Relaxed structures: Cs2AuGaH6

In Cs2AuGaH6, every Ga atom was replaced by Al, Sc or In. Each began in the structure of Cs2AuGaH6, and the atoms and the lattice relaxed within its symmetry.

Cs2AuGaH6 (Cm), relaxed in PBEsol:
{"group": "Cm", "cell": {"a": 8.506, "b": 8.632, "c": 6.551, "beta": 129.03}, "sites": [["Au", "2a", 0.4685, 0.5, 0.4416], ["Cs", "4b", 0.0022, 0.2524, 0.9943], ["Ga", "2a", 0.4587, 0, 0.4751], ["H", "2a", 0.1092, 0, 0.7631], ["H", "2a", 0.284, 0, 0.5068], ["H", "2a", 0.3169, 0.5, 0.1166], ["H", "2a", 0.343, 0, 0.166], ["H", "4b", 0.0859, 0.3442, 0.5955]]}

Cs2AuGaH6 (Cm), relaxed in r2SCAN:
{"group": "Cm", "cell": {"a": 8.891, "b": 8.945, "c": 6.467, "beta": 127.39}, "sites": [["Au", "2a", 0.4273, 0.5, 0.4186], ["Cs", "4b", 0.0034, 0.2448, 0.0047], ["Ga", "2a", 0.4779, 0, 0.4828], ["H", "2a", 0.0699, 0, 0.7364], ["H", "2a", 0.2856, 0.5, 0.0985], ["H", "2a", 0.3411, 0, 0.5644], ["H", "2a", 0.347, 0, 0.173], ["H", "4b", 0.1004, 0.3521, 0.5828]]}

Cs2AuGaH6 (Cm), relaxed in HSE06 (doubtful: it relaxed to a cell whose proportions differ from the given one's by over 8%):
{"group": "Cm", "cell": {"a": 9.14, "b": 9.139, "c": 6.476, "beta": 126.6}, "sites": [["Au", "2a", 0.4176, 0.5, 0.4146], ["Cs", "4b", 0.4983, 0.2544, 0.9979], ["Ga", "2a", 0.4849, 0, 0.4866], ["H", "2a", 0.0531, 0, 0.7302], ["H", "2a", 0.2835, 0.5, 0.0978], ["H", "2a", 0.3505, 0, 0.1776], ["H", "2a", 0.3613, 0, 0.5864], ["H", "4b", 0.1045, 0.3547, 0.5799]]}

Cs2AuAlH6 (Cm), relaxed in r2SCAN:
{"group": "Cm", "cell": {"a": 9.003, "b": 9.107, "c": 6.366, "beta": 126.63}, "sites": [["Al", "2a", 0.4922, 0, 0.4963], ["Au", "2a", 0.4036, 0.5, 0.3961], ["Cs", "4b", 0.0063, 0.2402, 0.0107], ["H", "2a", 0.0424, 0, 0.7155], ["H", "2a", 0.2668, 0.5, 0.0737], ["H", "2a", 0.3528, 0, 0.1758], ["H", "2a", 0.3615, 0, 0.595], ["H", "4b", 0.1123, 0.3496, 0.5874]]}

Cs2AuAlH6 (Cm), relaxed in HSE06:
{"group": "Cm", "cell": {"a": 9.256, "b": 9.25, "c": 6.411, "beta": 126.23}, "sites": [["Al", "2a", 0.4972, 0, 0.4986], ["Au", "2a", 0.3996, 0.5, 0.3971], ["Cs", "4b", 0.4976, 0.2562, 0.9997], ["H", "2a", 0.0311, 0, 0.7142], ["H", "2a", 0.2698, 0.5, 0.0784], ["H", "2a", 0.3585, 0, 0.1817], ["H", "2a", 0.3762, 0, 0.6074], ["H", "4b", 0.1143, 0.3521, 0.586]]}

Cs2AuScH6 (Cm), relaxed in r2SCAN:
{"group": "Cm", "cell": {"a": 8.87, "b": 11.652, "c": 5.5, "beta": 127.97}, "sites": [["Au", "2a", 0.292, 0, 0.8112], ["Cs", "4b", 0.4271, 0.2989, 0.9516], ["H", "2a", 0.0039, 0.5, 0.1638], ["H", "2a", 0.1339, 0, 0.4329], ["H", "2a", 0.1741, 0, 0.0009], ["H", "2a", 0.1827, 0.5, 0.7276], ["H", "4b", 0.3958, 0.171, 0.4235], ["Sc", "2a", 0.4114, 0, 0.4495]]}

Cs2AuScH6 (Cm), relaxed in HSE06:
{"group": "Cm", "cell": {"a": 9.002, "b": 11.626, "c": 5.513, "beta": 127.45}, "sites": [["Au", "2a", 0.2923, 0, 0.8121], ["Cs", "4b", 0.43, 0.3018, 0.9571], ["H", "2a", 0.0006, 0.5, 0.1619], ["H", "2a", 0.1448, 0, 0.4355], ["H", "2a", 0.1757, 0, 0.0023], ["H", "2a", 0.1776, 0.5, 0.7227], ["H", "4b", 0.3908, 0.171, 0.4209], ["Sc", "2a", 0.411, 0, 0.4455]]}

Cs2AuInH6 (Cm), relaxed in r2SCAN:
{"group": "Cm", "cell": {"a": 9.134, "b": 9.206, "c": 6.474, "beta": 126.11}, "sites": [["Au", "2a", 0.3992, 0.5, 0.3946], ["Cs", "4b", 0.0159, 0.2375, 0.018], ["H", "2a", 0.0212, 0, 0.7066], ["H", "2a", 0.2783, 0.5, 0.0807], ["H", "2a", 0.3471, 0, 0.1535], ["H", "2a", 0.3483, 0, 0.5953], ["H", "4b", 0.1189, 0.3375, 0.5932], ["In", "2a", 0.4928, 0, 0.4957]]}

Cs2AuInH6 (Cm), relaxed in HSE06:
{"group": "Cm", "cell": {"a": 9.411, "b": 9.344, "c": 6.559, "beta": 126.19}, "sites": [["Au", "2a", 0.3974, 0.5, 0.3973], ["Cs", "4b", 0.0086, 0.2403, 0.0075], ["H", "2a", 0.0112, 0, 0.7065], ["H", "2a", 0.2845, 0.5, 0.0874], ["H", "2a", 0.3487, 0, 0.1579], ["H", "2a", 0.363, 0, 0.6073], ["H", "4b", 0.1196, 0.3405, 0.5907], ["In", "2a", 0.4954, 0, 0.4958]]}

Cs2AuAlH6 (Cm), held on the lattice of Cs2AuGaH6, relaxed in PBEsol:
{"group": "Cm", "cell": {"a": 8.506, "b": 8.632, "c": 6.551, "beta": 129.03}, "sites": [["Al", "2a", 0.4732, 0, 0.4854], ["Au", "2a", 0.4439, 0.5, 0.4233], ["Cs", "4b", 0.006, 0.2504, 0.0031], ["H", "2a", 0.0744, 0, 0.7424], ["H", "2a", 0.3056, 0.5, 0.0989], ["H", "2a", 0.3064, 0, 0.5383], ["H", "2a", 0.3388, 0, 0.164], ["H", "4b", 0.1011, 0.3384, 0.5952]]}

Cs2AuAlH6 (Cm), held on the lattice of Cs2AuGaH6, relaxed in r2SCAN:
{"group": "Cm", "cell": {"a": 8.889, "b": 8.943, "c": 6.47, "beta": 127.4}, "sites": [["Al", "2a", 0.4882, 0, 0.4932], ["Au", "2a", 0.4117, 0.5, 0.4026], ["Cs", "4b", 0.0054, 0.2424, 0.009], ["H", "2a", 0.0472, 0, 0.7197], ["H", "2a", 0.2768, 0.5, 0.0821], ["H", "2a", 0.3477, 0, 0.175], ["H", "2a", 0.3523, 0, 0.5838], ["H", "4b", 0.1108, 0.3471, 0.5871]]}

Cs2AuAlH6 (Cm), held on the lattice of Cs2AuGaH6, relaxed in HSE06 (doubtful: it relaxed to a cell whose proportions differ from the given one's by over 8%):
{"group": "Cm", "cell": {"a": 9.137, "b": 9.135, "c": 6.476, "beta": 126.63}, "sites": [["Al", "2a", 0.4944, 0, 0.497], ["Au", "2a", 0.4041, 0.5, 0.3999], ["Cs", "4b", 0.4983, 0.2559, 0.9996], ["H", "2a", 0.0351, 0, 0.7152], ["H", "2a", 0.2744, 0.5, 0.0826], ["H", "2a", 0.3537, 0, 0.1816], ["H", "2a", 0.3705, 0, 0.602], ["H", "4b", 0.1137, 0.3505, 0.5857]]}
